Relaxed structures: In4Bi

In In4Bi, every Bi atom was replaced by P, As, Sb or Pb. Each began in the structure of In4Bi, and the atoms and the lattice relaxed within its symmetry.

In4Bi (P-3m1), relaxed in PBEsol (GPAW):
{"group": "P-3m1", "cell": {"a": 3.418, "c": 13.194}, "sites": [["Bi", "1a", 0, 0, 0], ["In", "2d", "1/3", "2/3", 0.2075], ["In", "2d", "1/3", "2/3", 0.5973]]}

In4Bi (P-3m1), relaxed in TM (VASP):
{"group": "P-3m1", "cell": {"a": 3.396, "c": 13.209}, "sites": [["Bi", "1a", 0, 0, 0], ["In", "2d", "1/3", "2/3", 0.2088], ["In", "2d", "1/3", "2/3", 0.5972]]}

In4P (P-3m1), relaxed in r2SCAN (VASP):
{"group": "P-3m1", "cell": {"a": 3.856, "c": 9.809}, "sites": [["In", "2d", "1/3", "2/3", 0.1585], ["In", "2d", "1/3", "2/3", 0.6127], ["P", "1a", 0, 0, 0]]}

In4P (P-3m1), relaxed in TM (VASP):
{"group": "P-3m1", "cell": {"a": 3.773, "c": 9.798}, "sites": [["In", "2d", "1/3", "2/3", 0.1601], ["In", "2d", "1/3", "2/3", 0.6126], ["P", "1a", 0, 0, 0]]}

In4As (P-3m1), relaxed in TM (VASP):
{"group": "P-3m1", "cell": {"a": 3.317, "c": 12.563}, "sites": [["As", "1a", 0, 0, 0], ["In", "2d", "1/3", "2/3", 0.1794], ["In", "2d", "1/3", "2/3", 0.608]]}

In4Sb (P-3m1), relaxed in r2SCAN (VASP):
{"group": "P-3m1", "cell": {"a": 3.319, "c": 14.082}, "sites": [["In", "2d", "1/3", "2/3", 0.1988], ["In", "2d", "1/3", "2/3", 0.6002], ["Sb", "1a", 0, 0, 0]]}

In4Sb (P-3m1), relaxed in TM (VASP):
{"group": "P-3m1", "cell": {"a": 3.265, "c": 13.746}, "sites": [["In", "2d", "1/3", "2/3", 0.1992], ["In", "2d", "1/3", "2/3", 0.6003], ["Sb", "1a", 0, 0, 0]]}

In4Pb (P-3m1), relaxed in r2SCAN (VASP):
{"group": "P-3m1", "cell": {"a": 3.419, "c": 13.608}, "sites": [["In", "2d", "1/3", "2/3", 0.2084], ["In", "2d", "1/3", "2/3", 0.5962], ["Pb", "1a", 0, 0, 0]]}

In4Pb (P-3m1), relaxed in TM (VASP):
{"group": "P-3m1", "cell": {"a": 3.357, "c": 13.378}, "sites": [["In", "2d", "1/3", "2/3", 0.2098], ["In", "2d", "1/3", "2/3", 0.5958], ["Pb", "1a", 0, 0, 0]]}

In4Sb (P-3m1), held on the lattice of In4Bi, relaxed in PBEsol (GPAW):
{"group": "P-3m1", "cell": {"a": 3.418, "c": 13.194}, "sites": [["In", "2d", "1/3", "2/3", 0.2011], ["In", "2d", "1/3", "2/3", 0.5991], ["Sb", "1a", 0, 0, 0]]}

In4Sb (P-3m1), held on the lattice of In4Bi, relaxed in r2SCAN (VASP):
{"group": "P-3m1", "cell": {"a": 3.477, "c": 13.344}, "sites": [["In", "2d", "1/3", "2/3", 0.2006], ["In", "2d", "1/3", "2/3", 0.5989], ["Sb", "1a", 0, 0, 0]]}

In4Sb (P-3m1), held on the lattice of In4Bi, relaxed in TM (VASP):
{"group": "P-3m1", "cell": {"a": 3.399, "c": 13.198}, "sites": [["In", "2d", "1/3", "2/3", 0.2026], ["In", "2d", "1/3", "2/3", 0.5979], ["Sb", "1a", 0, 0, 0]]}
